Relaxed structures: Ni7Pt

The amount of Au in Ni7Pt was varied, by putting it in place of one Ni atom (next to 12 Ni) in cells of 32 and 8 atoms. In each cell the atoms and the lattice relaxed.

Ni7Pt (Fm-3m), spin-polarized, relaxed in revTPSS (VASP):
{"group": "Fm-3m", "cell": {"a": 7.073}, "sites": [["Ni", "4b", 0, 0, 0.5], ["Ni", "24d", 0, 0.25, 0.25], ["Pt", "4a", 0, 0, 0]]}

Au substituting for Ni (next to 12 Ni) in Ni7Pt (Fm-3m), 3.57% Au, spin-polarized, relaxed in PBE (VASP):
{"group": "Pm-3m", "cell": {"a": 7.225}, "sites": [["Au", "1b", 0.5, 0.5, 0.5], ["Ni", "3d", 0, 0, 0.5], ["Ni", "12i", 0, 0.2491, 0.2491], ["Ni", "12j", 0.2428, 0.2428, 0.5], ["Pt", "1a", 0, 0, 0], ["Pt", "3c", 0, 0.5, 0.5]]}

Au substituting for Ni (next to 12 Ni) in Ni7Pt (Fm-3m), 14.3% Au, spin-polarized, relaxed in PBE (VASP):
{"group": "Fm-3m", "cell": {"a": 7.35}, "sites": [["Au", "4b", 0, 0, 0.5], ["Ni", "24d", 0, 0.25, 0.25], ["Pt", "4a", 0, 0, 0]]}

Au substituting for Ni (next to 12 Ni) in Ni7Pt (Fm-3m), 14.3% Au, spin-polarized, relaxed in revTPSS (VASP):
{"group": "Fm-3m", "cell": {"a": 7.235}, "sites": [["Au", "4b", 0, 0, 0.5], ["Ni", "24d", 0, 0.25, 0.25], ["Pt", "4a", 0, 0, 0]]}
